Relaxed structures: SrFe2HfO6

One point defect at a time was put into SrFe2HfO6: Sr vacancy; Hf-on-Sr antisite. The perfect cell has 40 atoms. Its lattice was held, and the atoms relaxed.

SrFe2HfO6 (R3), spin-polarized, relaxed in PBE (VASP):
{"group": "R3", "cell": {"a": 5.419, "c": 14.257}, "sites": [["Fe", "3a", 0, 0, 0.2584], ["Fe", "3a", 0, 0, 0.7519], ["Hf", "3a", 0, 0, 0.0452], ["O", "9b", 0.0006, 0.3587, 0.9915], ["O", "9b", 0.1182, 0.765, 0.817], ["Sr", "3a", 0, 0, 0.5189]]}

A neutral Sr vacancy in SrFe2HfO6 (R3), 40-atom cell, spin-polarized, relaxed in r2SCAN (VASP):
{"group": "R3", "cell": {"a": 10.76, "c": 14.068}, "sites": [["Fe", "3a", 0, 0, 0.2583], ["Fe", "3a", 0, 0, 0.7384], ["Fe", "9b", 0.0201, 0.5104, 0.2602], ["Fe", "9b", 0.1701, 0.8285, 0.0901], ["Hf", "3a", 0, 0, 0.0409], ["Hf", "9b", 0.0039, 0.501, 0.0457], ["O", "9b", 0.0016, 0.3217, 0.9935], ["O", "9b", 0.0072, 0.8502, 0.6609], ["O", "9b", 0.015, 0.2392, 0.4885], ["O", "9b", 0.0172, 0.7251, 0.4871], ["O", "9b", 0.0574, 0.1583, 0.1503], ["O", "9b", 0.1574, 0.041, 0.8048], ["O", "9b", 0.1597, 0.6791, 0.6552], ["O", "9b", 0.1699, 0.1542, 0.3256], ["Sr", "9b", 0.1662, 0.3376, 0.8526]]}

A neutral Sr vacancy in SrFe2HfO6 (R3), 40-atom cell, spin-polarized, relaxed in PBE (VASP):
{"group": "R3", "cell": {"a": 10.839, "c": 14.257}, "sites": [["Fe", "3a", 0, 0, 0.2613], ["Fe", "3a", 0, 0, 0.7361], ["Fe", "9b", 0.0207, 0.5104, 0.2609], ["Fe", "9b", 0.1714, 0.8276, 0.093], ["Hf", "3a", 0, 0, 0.0409], ["Hf", "9b", 0.0024, 0.5001, 0.0465], ["O", "9b", 0.0022, 0.3235, 0.9929], ["O", "9b", 0.0057, 0.8489, 0.6587], ["O", "9b", 0.0154, 0.2393, 0.4891], ["O", "9b", 0.0178, 0.7245, 0.487], ["O", "9b", 0.0588, 0.1595, 0.1491], ["O", "9b", 0.1566, 0.0373, 0.8015], ["O", "9b", 0.1641, 0.6831, 0.6528], ["O", "9b", 0.1694, 0.1541, 0.3266], ["Sr", "9b", 0.1661, 0.3381, 0.856]]}
